Relaxed structures: Pb7S2Te5

In Pb7S2Te5, one Pb atom in 14 (next to 3 S and 3 Te) was replaced by Ga, Ge or In. All runs used one cell of 28 atoms, in which the atoms and the lattice relaxed.

Pb7S2Te5 (P-1), relaxed in r2SCAN+rVV10+SOC:
{"group": "P-1", "cell": {"a": 4.474, "b": 9.981, "c": 10.948, "alpha": 111.51, "beta": 90.0, "gamma": 102.92}, "sites": [["Pb", "1b", 0, 0, 0.5], ["Pb", "2i", 0.1538, 0.3071, 0.9423], ["Pb", "2i", 0.2814, 0.562, 0.3345], ["Pb", "2i", 0.4189, 0.838, 0.7863], ["S", "2i", 0.2838, 0.5678, 0.8604], ["Te", "1a", 0, 0, 0], ["Te", "2i", 0.1477, 0.2952, 0.4403], ["Te", "2i", 0.4302, 0.8606, 0.2745]]}

Pb7S2Te5 (P-1), relaxed in r2SCANh:
{"group": "P-1", "cell": {"a": 4.5, "b": 10.058, "c": 11.019, "alpha": 68.51, "beta": 89.99, "gamma": 77.08}, "sites": [["Pb", "1b", 0, 0, 0.5], ["Pb", "2i", 0.1537, 0.6927, 0.9423], ["Pb", "2i", 0.2808, 0.4382, 0.3353], ["Pb", "2i", 0.42, 0.1599, 0.7864], ["S", "2i", 0.2838, 0.4325, 0.8604], ["Te", "1a", 0, 0, 0], ["Te", "2i", 0.1475, 0.7052, 0.4401], ["Te", "2i", 0.43, 0.1398, 0.2749]]}

Ga substituting for Pb (next to 3 S and 3 Te) in Pb7S2Te5 (P-1), 1 in 14, relaxed in r2SCAN (doubtful: the result may have an error that comes from the set-up or the analysis):
28
Lattice="-0.1108 -9.0203 -0.0163 -9.9251 -2.3759 -0.028 -5.7271 2.1666 -10.1746" pbc="T T T"
Te -15.641 -9.187 -10.214
Te -15.547 -4.68 -10.178
Ga -9.498 -2.662 -9.81
Pb -9.213 -7.023 -9.618
S -11.695 -2.379 -8.895
S -11.895 -6.847 -8.771
Pb -5.319 -4.591 -8.037
Pb -5.198 -0.088 -7.974
Te -8.398 -4.28 -7.715
Te -8.213 0.028 -7.333
Pb -11.566 -9.251 -6.802
Pb -11.555 -4.748 -6.808
Te -4.627 -2.26 -5.684
Te -4.647 -6.832 -5.634
Pb -7.933 -6.796 -5.203
Pb -7.901 -2.383 -5.139
Te -11.001 -6.857 -4.495
Te -10.945 -2.339 -4.465
Pb -4.218 -0.074 -3.531
Pb -4.27 -4.601 -3.379
Te -7.431 -9.013 -2.95
Te -7.377 -4.52 -2.795
Pb -10.769 -9.133 -2.18
Pb -10.822 -4.731 -2.118
S -3.673 -6.538 -1.306
S -3.541 -2.825 -0.945
Pb -6.805 -6.924 -0.663
Pb -6.691 -2.398 -0.633

Ga substituting for Pb (next to 3 S and 3 Te) in Pb7S2Te5 (P-1), 1 in 14, relaxed in PBEsol (doubtful: this method may have relaxed the cell to another structure than the given one):
28
Lattice="0.0087 -8.8352 -0.0029 -9.6351 -2.1993 0.0093 -5.5712 2.2109 -9.9978" pbc="T T T"
Te -15.183 -8.802 -9.978
Te -5.642 -2.224 -9.919
Ga -8.96 -2.214 -9.554
Pb -8.758 -6.607 -9.389
S -11.352 -2.194 -8.7
S -11.59 -6.64 -8.581
Pb -4.882 0.001 -7.857
Pb -4.847 -4.412 -7.809
Te -8.022 -4.302 -7.356
Te -8.004 -0.109 -7.374
Pb -11.112 -8.851 -6.67
Pb -11.116 -4.386 -6.68
Te -4.481 -6.687 -5.534
Te -4.489 -2.137 -5.526
Pb -7.631 -6.63 -5.216
Pb -7.606 -2.195 -4.984
Te -10.673 -6.612 -4.42
Te -10.687 -2.21 -4.371
Pb -4.06 -4.424 -3.297
Pb -4.049 0.027 -3.248
Te -7.169 -8.778 -2.783
Te -7.197 -4.464 -2.774
Pb -10.351 -8.782 -2.114
Pb -10.327 -4.448 -2.093
S -3.565 -6.392 -1.23
S -3.572 -2.437 -1.24
Pb -6.452 -2.211 -0.634
Pb -6.56 -6.617 -0.545

Ga substituting for Pb (next to 3 S and 3 Te) in Pb7S2Te5 (P-1), 1 in 14, relaxed in r2SCAN+rVV10+SOC (doubtful: the result may have an error that comes from the set-up or the analysis):
28
Lattice="-0.1296 -8.9883 -0.0208 -9.839 -2.3893 -0.0244 -5.665 2.141 -10.0486" pbc="T T T"
Te -15.423 -4.701 -10.042
Ga -9.488 -2.744 -9.71
Pb -9.124 -6.961 -9.48
S -11.626 -2.425 -8.802
S -11.842 -6.84 -8.672
Pb -5.152 -4.599 -7.941
Pb -5.132 -0.085 -7.873
Te -8.331 -4.252 -7.705
Te -8.13 0.005 -7.267
Pb -11.46 -9.206 -6.678
Pb -11.446 -4.731 -6.723
Te -4.594 -2.246 -5.618
Te -4.617 -6.829 -5.545
Pb -7.872 -6.835 -5.113
Pb -7.827 -2.391 -5.08
Te -10.931 -6.854 -4.455
Te -10.855 -2.355 -4.409
Pb -4.156 -0.107 -3.457
Pb -4.245 -4.567 -3.332
Te -7.415 -9.009 -2.937
Te -7.351 -4.511 -2.773
Pb -10.668 -9.116 -2.156
Pb -10.662 -4.728 -2.086
S -3.685 -6.533 -1.324
S -3.517 -2.917 -0.86
Pb -6.771 -6.927 -0.656
Pb -6.6 -2.414 -0.604
Te -9.855 -11.317 -0.047

Ga substituting for Pb (next to 3 S and 3 Te) in Pb7S2Te5 (P-1), 1 in 14, relaxed in HSE06 (doubtful: the result may have an error that comes from the set-up or the analysis):
28
Lattice="-0.1236 -9.0143 -0.0123 -9.9033 -2.3887 -0.0288 -5.7114 2.1614 -10.1518" pbc="T T T"
Te -15.511 -4.696 -10.153
Ga -9.508 -2.704 -9.795
Pb -9.197 -7.008 -9.602
S -11.682 -2.41 -8.887
S -11.877 -6.841 -8.759
Pb -5.297 -4.592 -8.018
Pb -5.211 -0.089 -7.941
Te -8.392 -4.249 -7.747
Te -8.204 0.036 -7.314
Pb -11.524 -4.754 -6.797
Pb -11.546 -9.23 -6.747
Te -4.621 -2.266 -5.674
Te -4.656 -6.84 -5.62
Pb -7.918 -6.811 -5.169
Pb -7.879 -2.375 -5.127
Te -10.991 -6.867 -4.486
Te -10.926 -2.342 -4.456
Pb -4.194 -0.091 -3.529
Pb -4.269 -4.603 -3.367
Te -7.433 -9.016 -2.959
Te -7.379 -4.513 -2.794
Pb -10.727 -9.137 -2.17
Pb -10.79 -4.742 -2.096
S -3.686 -6.549 -1.31
S -3.528 -2.886 -0.896
Pb -6.792 -6.922 -0.661
Pb -6.657 -2.419 -0.625
Te -9.903 -11.361 -0.041

Ge substituting for Pb (next to 3 S and 3 Te) in Pb7S2Te5 (P-1), 1 in 14, relaxed in r2SCAN (doubtful: the cells may differ in a second way, such as a distortion that only some of them made, so their differences needn't come from the stated change):
28
Lattice="-0.0988 -9.0805 0.0303 -9.8742 -2.378 0.0408 -5.6426 2.2426 -10.1573" pbc="T T T"
Pb -9.087 -6.962 -9.506
Ge -9.149 -2.665 -9.504
S -11.493 -2.411 -8.844
S -11.829 -6.819 -8.704
Pb -5.143 -4.599 -7.974
Pb -5.171 -0.032 -7.912
Te -8.256 -4.496 -7.435
Te -8.172 -0.007 -7.36
Pb -11.461 -4.731 -6.688
Pb -11.513 -9.259 -6.646
Te -4.63 -6.739 -5.685
Te -4.603 -2.24 -5.684
Pb -7.855 -6.955 -5.074
Pb -7.839 -2.386 -5.033
Te -10.93 -6.894 -4.454
Te -10.902 -2.31 -4.424
Pb -4.179 -0.168 -3.423
Pb -4.207 -4.595 -3.298
Te -7.385 -9.123 -2.779
Te -7.306 -4.55 -2.78
Pb -10.689 -4.683 -2.083
Pb -10.708 -9.164 -2.013
S -3.638 -2.183 -1.498
S -3.659 -6.561 -1.186
Pb -6.593 -2.44 -0.574
Pb -6.773 -6.954 -0.519
Te -9.876 -11.417 0.032
Te -9.852 -6.84 0.052

Ge substituting for Pb (next to 3 S and 3 Te) in Pb7S2Te5 (P-1), 1 in 14, relaxed in PBEsol (doubtful: the cells may differ in a second way, such as a distortion that only some of them made, so their differences needn't come from the stated change):
28
Lattice="-0.0328 -8.8885 0.0102 -9.6645 -2.2582 0.021 -5.5627 2.2134 -10.0248" pbc="T T T"
Te -5.607 -2.191 -9.988
Pb -8.807 -6.742 -9.429
Ge -8.913 -2.484 -9.415
S -11.316 -2.27 -8.716
S -11.629 -6.673 -8.605
Pb -4.893 -4.469 -7.876
Pb -4.978 -0.004 -7.829
Te -8.057 -4.357 -7.369
Te -8.015 -0.044 -7.323
Pb -11.202 -8.961 -6.657
Pb -11.176 -4.5 -6.649
Te -4.511 -6.628 -5.586
Te -4.513 -2.183 -5.577
Pb -7.654 -6.739 -5.079
Pb -7.653 -2.27 -4.996
Te -10.713 -6.69 -4.426
Te -10.711 -2.225 -4.393
Pb -4.089 -4.459 -3.265
Pb -4.084 -0.094 -3.326
Te -7.231 -8.879 -2.76
Te -7.204 -4.456 -2.758
Pb -10.43 -8.895 -2.067
Pb -10.4 -4.509 -2.105
S -3.593 -2.206 -1.409
S -3.59 -6.449 -1.194
Pb -6.428 -2.294 -0.584
Pb -6.595 -6.721 -0.534
Te -9.663 -11.12 0.012

Ge substituting for Pb (next to 3 S and 3 Te) in Pb7S2Te5 (P-1), 1 in 14, relaxed in r2SCAN+rVV10+SOC (doubtful: the cells may differ in a second way, such as a distortion that only some of them made, so their differences needn't come from the stated change):
28
Lattice="-0.1194 -9.036 0.0334 -9.7811 -2.3897 0.0473 -5.5746 2.2219 -10.048" pbc="T T T"
Pb -9.002 -6.963 -9.405
Ge -9.04 -2.614 -9.414
S -11.383 -2.366 -8.735
S -11.727 -6.796 -8.602
Pb -5.089 -4.611 -7.872
Pb -5.063 -0.065 -7.834
Te -8.172 -4.46 -7.361
Te -8.062 -0.021 -7.3
Pb -11.405 -9.28 -6.595
Pb -11.358 -4.754 -6.608
Te -4.577 -6.712 -5.608
Te -4.547 -2.213 -5.607
Pb -7.792 -6.939 -5.032
Pb -7.768 -2.415 -4.986
Te -10.827 -6.862 -4.396
Te -10.788 -2.303 -4.366
Pb -4.186 -4.611 -3.26
Pb -4.147 -0.186 -3.347
Te -7.334 -9.064 -2.745
Te -7.249 -4.536 -2.746
Pb -10.605 -4.715 -2.061
Pb -10.647 -9.169 -1.992
S -3.605 -2.209 -1.435
S -3.648 -6.513 -1.169
Pb -6.548 -2.456 -0.554
Pb -6.743 -6.963 -0.506
Te -9.81 -11.365 0.042
Te -9.796 -6.821 0.064

Ge substituting for Pb (next to 3 S and 3 Te) in Pb7S2Te5 (P-1), 1 in 14, relaxed in r2SCANh (doubtful: the cells may differ in a second way, such as a distortion that only some of them made, so their differences needn't come from the stated change):
28
Lattice="-0.109 -9.0798 0.032 -9.866 -2.389 0.0424 -5.6325 2.238 -10.1392" pbc="T T T"
Pb -9.086 -6.97 -9.486
Ge -9.145 -2.67 -9.489
S -11.483 -2.419 -8.829
S -11.816 -6.814 -8.687
Pb -5.154 -4.611 -7.957
Pb -5.17 -0.043 -7.896
Te -8.253 -4.5 -7.42
Te -8.161 -0.004 -7.343
Pb -11.453 -4.753 -6.675
Pb -11.51 -9.282 -6.622
Te -4.63 -6.739 -5.675
Te -4.599 -2.239 -5.674
Pb -7.855 -6.967 -5.061
Pb -7.834 -2.396 -5.021
Te -10.923 -6.899 -4.445
Te -10.888 -2.312 -4.409
Pb -4.176 -0.184 -3.42
Pb -4.209 -4.609 -3.293
Te -7.385 -9.126 -2.775
Te -7.299 -4.547 -2.775
Pb -10.688 -4.701 -2.074
Pb -10.699 -9.178 -2.004
S -3.633 -2.184 -1.498
S -3.658 -6.556 -1.183
Pb -6.593 -2.459 -0.574
Pb -6.775 -6.966 -0.515
Te -9.874 -11.423 0.035
Te -9.845 -6.846 0.054

Ge substituting for Pb (next to 3 S and 3 Te) in Pb7S2Te5 (P-1), 1 in 14, relaxed in HSE06 (doubtful: the cells may differ in a second way, such as a distortion that only some of them made, so their differences needn't come from the stated change):
28
Lattice="-0.0916 -9.049 0.0246 -9.8514 -2.3621 0.0302 -5.6416 2.233 -10.1433" pbc="T T T"
Pb -9.059 -6.921 -9.496
Ge -9.124 -2.64 -9.505
S -11.468 -2.399 -8.844
S -11.8 -6.787 -8.703
Pb -5.138 -4.592 -7.968
Pb -5.182 -0.035 -7.899
Te -8.24 -4.48 -7.429
Te -8.171 -0.009 -7.353
Pb -11.429 -4.705 -6.692
Pb -11.487 -9.219 -6.64
Te -4.627 -6.726 -5.683
Te -4.6 -2.24 -5.682
Pb -7.841 -6.929 -5.082
Pb -7.822 -2.37 -5.025
Te -10.914 -6.864 -4.461
Te -10.884 -2.296 -4.423
Pb -4.174 -0.173 -3.427
Pb -4.203 -4.578 -3.303
Te -7.371 -9.088 -2.787
Te -7.303 -4.534 -2.788
Pb -10.66 -4.662 -2.091
Pb -10.667 -9.124 -2.026
S -3.636 -2.183 -1.502
S -3.645 -6.534 -1.192
Pb -6.569 -2.42 -0.588
Pb -6.747 -6.915 -0.523
Te -9.83 -6.814 0.042
Te -9.759 -2.326 -0.01

In substituting for Pb (next to 3 S and 3 Te) in Pb7S2Te5 (P-1), 1 in 14, relaxed in r2SCAN:
28
Lattice="0.0013 -8.9839 -0.0023 -9.7954 -2.2445 0.0089 -5.6617 2.2442 -10.1854" pbc="T T T"
Te -15.438 -8.978 -10.176
Te -5.7 -2.253 -10.15
In -8.979 -2.257 -9.651
Pb -8.92 -6.72 -9.557
S -11.637 -2.256 -8.825
S -11.771 -6.751 -8.741
Pb -4.993 -4.485 -8.003
Pb -5.005 -0.003 -8.004
Te -8.17 -4.45 -7.42
Te -8.155 -0.053 -7.435
Pb -11.337 -8.981 -6.786
Pb -11.337 -4.479 -6.782
Te -4.576 -6.778 -5.682
Te -4.582 -2.211 -5.674
Pb -7.753 -6.75 -5.205
Pb -7.733 -2.231 -5.064
Te -10.85 -6.741 -4.486
Te -10.855 -2.249 -4.462
Pb -4.122 -4.496 -3.371
Pb -4.123 0.021 -3.405
Te -7.271 -8.963 -2.811
Te -7.292 -4.521 -2.806
Pb -10.506 -8.961 -2.162
Pb -10.497 -4.503 -2.159
S -3.632 -6.596 -1.337
S -3.637 -2.404 -1.345
Pb -6.623 -6.718 -0.571
Pb -6.547 -2.262 -0.618

In substituting for Pb (next to 3 S and 3 Te) in Pb7S2Te5 (P-1), 1 in 14, relaxed in PBEsol:
28
Lattice="0.0011 -8.8506 -0.0023 -9.6549 -2.2114 0.0069 -5.5824 2.2108 -10.0537" pbc="T T T"
Te -5.577 -6.628 -10.049
Te -5.645 -2.217 -10.013
Pb -8.779 -6.634 -9.451
In -8.827 -2.222 -9.519
S -11.52 -2.216 -8.702
S -11.63 -6.649 -8.639
Pb -4.877 -4.42 -7.866
Pb -4.848 0 -7.909
Te -8.023 -0.06 -7.351
Te -8.046 -4.374 -7.333
Pb -11.15 -8.857 -6.705
Pb -11.166 -4.42 -6.708
Te -4.512 -6.671 -5.599
Te -4.52 -2.174 -5.591
Pb -7.635 -6.653 -5.143
Pb -7.624 -2.206 -5.009
Te -10.709 -6.636 -4.438
Te -10.723 -2.215 -4.418
Pb -4.066 -4.431 -3.339
Pb -4.054 0.016 -3.291
Te -7.197 -8.822 -2.776
Te -7.208 -4.46 -2.774
Pb -10.357 -8.832 -2.145
Pb -10.348 -4.437 -2.13
S -3.596 -2.307 -1.351
S -3.61 -6.537 -1.332
Pb -6.525 -6.635 -0.558
Pb -6.461 -2.222 -0.612

In substituting for Pb (next to 3 S and 3 Te) in Pb7S2Te5 (P-1), 1 in 14, relaxed in r2SCAN+rVV10+SOC:
28
Lattice="0.0266 -8.9565 -0.0066 -9.6899 -2.2101 0.0445 -5.5724 2.2484 -10.0625" pbc="T T T"
Te -5.541 -6.71 -10.055
Te -5.744 -2.244 -10.009
Pb -8.74 -6.672 -9.47
In -8.81 -2.227 -9.521
S -11.359 -2.204 -8.707
S -11.635 -6.707 -8.619
Pb -4.848 -4.464 -7.968
Pb -4.96 -0.003 -7.928
Te -8.071 -4.401 -7.337
Te -8.058 -0.042 -7.343
Pb -11.16 -8.913 -6.697
Pb -11.153 -4.444 -6.706
Te -4.512 -6.745 -5.596
Te -4.522 -2.206 -5.566
Pb -7.636 -6.692 -5.077
Pb -7.608 -2.204 -5.003
Te -10.737 -6.692 -4.401
Te -10.743 -2.221 -4.389
Pb -4.058 0.019 -3.462
Pb -4.064 -4.475 -3.32
Te -7.202 -8.903 -2.742
Te -7.228 -4.485 -2.742
Pb -10.304 -8.921 -2.164
Pb -10.36 -4.466 -2.129
S -3.652 -6.488 -1.187
S -3.587 -2.482 -1.213
Pb -6.425 -2.234 -0.568
Pb -6.448 -6.65 -0.538

In substituting for Pb (next to 3 S and 3 Te) in Pb7S2Te5 (P-1), 1 in 14, relaxed in HSE06:
28
Lattice="0.0083 -8.9646 -0.0061 -9.7787 -2.2321 0.0075 -5.6552 2.2394 -10.1657" pbc="T T T"
Te -5.676 -2.25 -10.137
In -8.977 -2.243 -9.64
Pb -8.922 -6.692 -9.54
S -11.602 -2.255 -8.818
S -11.725 -6.732 -8.734
Pb -5.012 -4.478 -7.988
Pb -5.032 -0.008 -7.982
Te -8.144 -4.428 -7.425
Te -8.141 -0.041 -7.41
Pb -11.314 -8.949 -6.769
Pb -11.323 -4.464 -6.758
Te -4.557 -6.769 -5.676
Te -4.561 -2.22 -5.666
Pb -7.733 -6.718 -5.193
Pb -7.726 -2.214 -5.051
Te -10.819 -6.727 -4.485
Te -10.828 -2.238 -4.458
Pb -4.12 -4.481 -3.365
Pb -4.135 0.03 -3.41
Te -7.247 -8.938 -2.821
Te -7.272 -4.503 -2.805
Pb -10.505 -8.935 -2.155
Pb -10.492 -4.484 -2.152
S -3.592 -6.603 -1.354
S -3.605 -2.421 -1.333
Pb -6.616 -6.68 -0.565
Pb -6.55 -2.243 -0.614
Te -9.74 -2.235 0.007
